ScTaS2 (P-3m1)

The starting structure is that of ZrTe (P6_3/mmc), with Te replaced by S and Zr replaced by equal parts of Sc and Ta in one ordered arrangement.

We optimised the atoms and lattice with plane-wave PBE in GPAW, keeping the symmetry. For comparison we relaxed it with the machine-learned potential SevenNet-l3i5.

Computing times, on virtual CPUs of a shared server
Method | k-points | One run
PBE (GPAW) | 14×14×6 | 78 s on 2 CPUs
r2SCAN (Quantum ESPRESSO) | 14×14×6 | not given
SevenNet-l3i5 | n/a | 1.1 s on 1 CPU
One run is the wall time to compute the 4-atom cell from scratch, at fixed geometry with those k-points, plus any analysis of its bands, orbitals and charges, which differs between methods.

A machine-learned potential finds that this structure, once disturbed, distorts and gains at least 17 meV per atom. The density of states is a broadened average over interpolated bands, and can be 20% or more from the value at the Fermi level itself. The formation energy's elemental references include the S8 molecule. The Fermi velocity is from interpolated bands, which at times puts it 10 to 20% too low.

Property | PBE | SevenNet-l3i5
Formation energy (eV/atom) | −1.270 | −1.148
Volume per atom (Å³) | 16.30 | 16.38
Bulk modulus (GPa) | n/a | 127
Density of states at E_F (states/eV per atom) | 0.31 | n/a
Shear modulus (GPa) | n/a | 70
Debye temperature from elasticity (K) | n/a | 403
Highest phonon at Γ (cm⁻¹) | 335 | 314
Mean Fermi velocity (10⁵ m/s) | 3.2 | n/a

It has no band gap in PBE, and the states at the Fermi level are mainly Ta d and Sc d.

At 0 K, PBE finds no imaginary vibration at the zone centre, though SevenNet-l3i5 finds it unstable, with imaginary vibration in a supercell of 16 atoms (down to 112i cm⁻¹).

The crystal is trigonal (P-3m1). Its primitive cell in POSCAR format:
ScTaS2
1.0
0 -2.8688 1.6563
0 2.8688 1.6563
-6.8592 0 0
S Sc Ta
2 1 1
Direct
0.3333 0.6667 0.2551
0.6667 0.3333 0.7449
0 0 0
0 0 0.5